Relaxed structures: InGaAlAs3

Films of InGaAlAs3 with (010) faces were cut to different thicknesses. Each has the bulk's composition, and bare surfaces. Indices refer to the conventional cell of the ordered crystal (Imm2). On the tetragonal axes of the simpler crystal in which Al and Ga aren't told apart, (010) is of the type {100}. The in-plane lattice was held at the bulk's, and all atoms relaxed.

The (010) surface of InGaAlAs3 (Imm2), 4.1 Å film, relaxed in r2SCAN (VASP):
12
Lattice="4.105 0 0 0 17.4832 0 0 0 15.0581" pbc="T T F"
As 0 10.18 5.98
As 0 4.013 6.39
As 0 15.738 6.432
In 2.053 9.018 7.026
Ga 2.053 14.728 7.331
Al 2.053 3.143 7.402
Ga 0 5.986 7.727
Al 0 11.884 7.656
In 0 0.277 8.032
As 2.053 6.997 8.626
As 2.053 12.754 8.668
As 2.053 1.439 9.078

The (010) surface of InGaAlAs3 (Imm2), 6.2 Å film, relaxed in r2SCAN (VASP):
18
Lattice="4.105 0 0 0 17.4832 0 0 0 17.1162" pbc="T T F"
As 0 15.888 6.203
As 0 4.361 6.317
As 0 10.416 6.293
In 2.053 8.961 6.846
Al 2.053 3.176 6.905
Ga 2.053 14.722 6.881
As 2.053 1.376 8.558
Ga 0 5.498 8.558
As 2.053 6.939 8.558
Al 0 11.487 8.558
As 2.053 12.924 8.558
In 0 17.189 8.558
Al 2.053 3.176 10.211
Ga 2.053 14.722 10.235
In 2.053 8.961 10.271
As 0 4.361 10.799
As 0 10.416 10.823
As 0 15.888 10.913

The (010) surface of InGaAlAs3 (Imm2), 8.2 Å film, relaxed in r2SCAN (VASP):
24
Lattice="4.105 0 0 0 17.4832 0 0 0 19.1743" pbc="T T F"
As 0 15.854 6.201
As 0 4.325 6.296
As 0 10.479 6.257
Al 2.053 3.215 7.022
In 2.053 9.082 6.952
Ga 2.053 14.756 6.999
Ga 0 5.615 8.402
Al 0 11.591 8.447
In 0 17.287 8.431
As 2.053 7.015 8.529
As 2.053 1.434 8.659
As 2.053 12.987 8.665
As 0 4.245 10.509
As 0 10.176 10.516
As 0 15.757 10.645
Al 2.053 2.85 10.727
In 2.053 8.546 10.743
Ga 2.053 14.357 10.772
In 0 0.341 12.222
Ga 0 6.015 12.175
Al 0 11.957 12.153
As 2.053 1.737 12.917
As 2.053 13.066 12.879
As 2.053 7.112 12.973

The (010) surface of InGaAlAs3 (Imm2), 10.3 Å film, relaxed in r2SCAN (VASP):
30
Lattice="4.105 0 0 0 17.4832 0 0 0 21.2324" pbc="T T F"
As 0 15.893 6.184
As 0 4.416 6.334
As 0 10.484 6.31
In 2.053 9.074 6.941
Al 2.053 3.28 6.991
Ga 2.053 14.788 6.959
In 0 17.318 8.43
Ga 0 5.611 8.507
As 2.053 7.009 8.518
Al 0 11.602 8.509
As 2.053 1.461 8.574
As 2.053 12.994 8.603
Al 2.053 2.843 10.616
As 0 4.263 10.616
In 2.053 8.621 10.616
As 0 10.273 10.616
Ga 2.053 14.424 10.616
As 0 15.82 10.616
As 2.053 12.994 12.629
As 2.053 1.461 12.658
Ga 0 5.611 12.725
As 2.053 7.009 12.715
Al 0 11.602 12.723
In 0 17.318 12.802
Al 2.053 3.28 14.242
In 2.053 9.074 14.292
Ga 2.053 14.788 14.273
As 0 4.416 14.898
As 0 10.484 14.922
As 0 15.893 15.049

The (010) surface of InGaAlAs3 (Imm2), 10.3 Å film, relaxed in PBEsol (VASP):
30
Lattice="4.1034 0 0 0 17.4346 0 0 0 21.2324" pbc="T T F"
As 0 15.86 6.177
As 0 4.43 6.328
As 0 10.451 6.299
Al 2.052 3.291 7.019
In 2.052 9.059 6.977
Ga 2.052 14.76 6.973
In 0 17.254 8.433
Ga 0 5.59 8.514
As 2.052 6.983 8.528
Al 0 11.559 8.506
As 2.052 1.437 8.573
As 2.052 12.955 8.603
Al 2.052 2.821 10.616
As 0 4.246 10.616
In 2.052 8.598 10.616
As 0 10.241 10.616
Ga 2.052 14.378 10.616
As 0 15.769 10.616
As 2.052 12.955 12.629
As 2.052 1.437 12.659
Ga 0 5.59 12.718
As 2.052 6.983 12.705
Al 0 11.559 12.727
In 0 17.254 12.799
Al 2.052 3.291 14.214
In 2.052 9.059 14.256
Ga 2.052 14.76 14.26
As 0 4.43 14.905
As 0 10.451 14.933
As 0 15.86 15.055
